Relaxed structures: Ru2GeSi

Films of Ru2GeSi with (110) faces were cut to different thicknesses. Each has the bulk's composition, and bare surfaces. The in-plane lattice was held at the bulk's, and all atoms relaxed.

The (110) surface of Ru2GeSi (P4/mmm), 4.2 Å film, relaxed in PBEsol (VASP):
8
Lattice="5.9341 0 0 0 4.1745 0 0 0 15.0862" pbc="T T F"
Ge 0 0 6.403
Si 2.967 0 6.586
Ru 1.508 2.087 6.553
Ru 4.426 2.087 6.553
Ru 1.508 0 8.533
Ru 4.426 0 8.533
Si 2.967 2.087 8.5
Ge 0 2.087 8.684

The (110) surface of Ru2GeSi (P4/mmm), 6.3 Å film, relaxed in PBEsol (VASP):
12
Lattice="5.9341 0 0 0 4.1745 0 0 0 17.1725" pbc="T T F"
Ge 0 0 6.278
Si 2.967 0 6.581
Ru 1.512 2.087 6.607
Ru 4.422 2.087 6.607
Ru 1.512 0 8.586
Ru 4.423 0 8.586
Ge 0 2.087 8.586
Si 2.967 2.087 8.586
Si 2.967 0 10.591
Ru 1.512 2.087 10.565
Ru 4.422 2.087 10.565
Ge 0 0 10.894

The (110) surface of Ru2GeSi (P4/mmm), 8.3 Å film, relaxed in PBEsol (VASP):
16
Lattice="5.9341 0 0 0 4.1745 0 0 0 19.2587" pbc="T T F"
Ge 0 0 6.28
Si 2.967 0 6.565
Ru 1.521 2.087 6.59
Ru 4.413 2.087 6.59
Ge 0 2.087 8.537
Ru 1.523 0 8.63
Ru 4.411 0 8.63
Si 2.967 2.087 8.579
Ru 1.523 2.087 10.628
Ru 4.411 2.087 10.628
Ge 0 0 10.722
Si 2.967 0 10.68
Ru 1.521 0 12.669
Ru 4.413 0 12.669
Si 2.967 2.087 12.694
Ge 0 2.087 12.979
